Orthorhombic Nb3W5Mo8 from first principles

The starting structure is that of WMo (Cmmm), with 3/8 of the W replaced by Nb in one ordered arrangement.

Method
r2SCAN: meta-GGA DFT, gave the structure
PBEsol: plane-wave DFT, relaxed for itself
SevenNet-l3i5: machine-learned potential, relaxed for itself

Computing times, on virtual CPUs of a shared AMD EPYC server
Method | k-points | One run
r2SCAN | 13×13×1 | 44 s on 4 CPUs
PBEsol | 13×13×1 | 78 s on 1 CPU
SevenNet-l3i5 | n/a | under 1 s on 1 CPU
One run is the wall time to compute the 16-atom cell from scratch, at fixed geometry with those k-points, plus any analysis of its bands, orbitals and charges, which differs between methods.

The density of states is a broadened average over interpolated bands, and can be 20% or more from the value at the Fermi level itself.

Properties
Method | Formation energy (eV/atom) | Bulk modulus (GPa) | Density of states within 0.4 eV of E_F (states/eV per atom) | Shear modulus (GPa)
r2SCAN | −0.047 | n/a | 0.47 | n/a
PBEsol | −0.049 | 273 | 0.51 | 122
SevenNet-l3i5 | −0.075 | 250 | n/a | 57

Stability
At 0 K, PBEsol finds no imaginary vibration at the zone centre.

Structure
The crystal is orthorhombic (Cmmm). Its primitive cell in extended XYZ format, in Å:
16
Lattice="1.5891 -2.2519 0 1.5891 2.2519 0 0 0 35.9994" pbc="T T T"
Nb 1.589 0 9.036
Nb 1.589 0 26.963
Nb 1.589 0 0
Mo 0 0 2.316
Mo 0 0 6.723
Mo 0 0 11.352
Mo 0 0 15.776
Mo 0 0 20.223
Mo 0 0 24.648
Mo 0 0 29.277
Mo 0 0 33.684
W 1.589 0 4.518
W 1.589 0 13.552
W 1.589 0 18
W 1.589 0 22.447
W 1.589 0 31.481